Relaxed structures: BeSe

Shear strain was applied to BeSe between [110] and [001]. The strain is the decrease of the right angle between them, in hundredths of a radian. Only the atoms relaxed in the strained cells.

BeSe (F-43m), +1.5% shear strain between [110] and [001], relaxed in PBEsol (VASP):
{"group": "Cm", "cell": {"a": 6.244, "b": 3.631, "c": 3.631, "beta": 124.69}, "sites": [["Be", "2a", 0.5, 0.5, 0.0012], ["Se", "2a", 0.25, 0, 0.7488]]}

BeSe (F-43m), +1.5% shear strain between [110] and [001], relaxed in PBE (Quantum ESPRESSO):
{"group": "Cm", "cell": {"a": 6.291, "b": 3.658, "c": 3.658, "beta": 124.69}, "sites": [["Be", "2a", 0, 0, 0.9989], ["Se", "2a", 0.25, 0.5, 0.2511]]}

BeSe (F-43m), +3% shear strain between [110] and [001], relaxed in PBEsol (VASP):
{"group": "Cm", "cell": {"a": 6.2, "b": 3.631, "c": 3.631, "beta": 124.11}, "sites": [["Be", "2a", 0.4999, 0.5, 0.0024], ["Se", "2a", 0.2501, 0, 0.7476]]}

BeSe (F-43m), +3% shear strain between [110] and [001], relaxed in PBE (Quantum ESPRESSO):
{"group": "Cm", "cell": {"a": 6.246, "b": 3.658, "c": 3.658, "beta": 124.11}, "sites": [["Be", "2a", 0.0001, 0, 0.9978], ["Se", "2a", 0.2499, 0.5, 0.2522]]}

BeSe (F-43m), +4.5% shear strain between [110] and [001], relaxed in PBEsol (VASP):
{"group": "Cm", "cell": {"a": 6.155, "b": 3.631, "c": 3.632, "beta": 123.54}, "sites": [["Be", "2a", 0.4998, 0.5, 0.0036], ["Se", "2a", 0.2502, 0, 0.7464]]}

BeSe (F-43m), +4.5% shear strain between [110] and [001], relaxed in PBE (Quantum ESPRESSO):
{"group": "Cm", "cell": {"a": 6.202, "b": 3.658, "c": 3.659, "beta": 123.54}, "sites": [["Be", "2a", 0.0002, 0, 0.9968], ["Se", "2a", 0.2498, 0.5, 0.2532]]}
